Computed properties of CaLaIr (P3m1)

This crystal was derived from SrLaIr (P3m1) by replacing Sr by Ca.

Structure relaxed by r2SCAN in our DFT code. Relaxed separately: the hybrid HSE06 (our DFT code).

Computing times, on virtual CPUs of a shared AMD EPYC server
Method | k-points | One run
r2SCAN (our DFT code) | 11×11×6 | 56 s on 1 CPU
TPSS (VASP) | 11×11×6 | not given
HSE06 (our DFT code) | 9×9×5 | 95 s on 4 CPUs
One run is the wall time to compute the 3-atom cell from scratch, at fixed geometry with those k-points, plus any analysis of its bands, orbitals and charges, which differs between methods.

The plasma energy is the unscreened one, from the bands' slopes on the Fermi surface, which was sampled on a fine grid of its own, and not on the k-mesh. It is not the plasmon's energy, which is shifted by transitions between bands. Among metals that have been measured, Drude fits to optical data mostly come within 10% of such values for simple and noble metals. They are up to about 40% lower for transition metals and their compounds, and lower still for strongly correlated ones. The mean over directions is a root mean square. Spin-orbit coupling can matter with Ir: in tests on metals with 5d elements, it lowered the plasma energy by 5% typically and 17% at most. The product ρλ of resistivity and mean free path follows from the Fermi surface alone, which was sampled on a fine grid of its own, and not on the k-mesh. It assumes one mean free path λ for all electrons, and gives neither ρ nor λ by itself. The smaller it is, the less resistivity a thin film's or wire's surfaces add. As a guide to real films it is rough: among metals that have been measured, fits to resistivity against thickness match it for some, and are larger for most, at times tenfold. The mean over directions is a harmonic one, and can be far from the value in any one direction: here the values in the basal plane and along c differ by a factor of up to 1.5. Spin-orbit coupling can matter with Ir: in tests on W and Pt, it raised ρλ by 10 to 25%. HSE06 tends to make a metal's bands too wide and its moments too large, so a GGA is often nearer to measurement.

The crystal is trigonal (P3m1). Its primitive cell in POSCAR format:
CaLaIr
1.0
4.1673 0 0
-2.0836 3.609 0
0 0 6.6352
Ca La Ir
1 1 1
Direct
0 0 0.0094
0.3333 0.6667 0.4629
0.6667 0.3333 0.2519

Property | Method and value
Formation energy (eV/atom) | r2SCAN gives −0.475, HSE06 gives −0.445
Volume per atom (Å³) | r2SCAN gives 33.26, HSE06 gives 33.39
Drude plasma energy (mean over directions), in eV | r2SCAN gives 2.14
Resistivity times mean free path, ρλ (mean over directions), in 10⁻¹⁶ Ω m² | r2SCAN gives 41.9

It has no band gap in r2SCAN. It has none in HSE06 either. Local-orbital vdW-DF-C09 in the program SIESTA disagrees on the volume per atom, giving 30.26 Å³. TPSS in the program VASP disagrees on the formation energy, giving −0.312 eV/atom.

At 0 K, r2SCAN finds no imaginary vibration in a supercell of 96 atoms.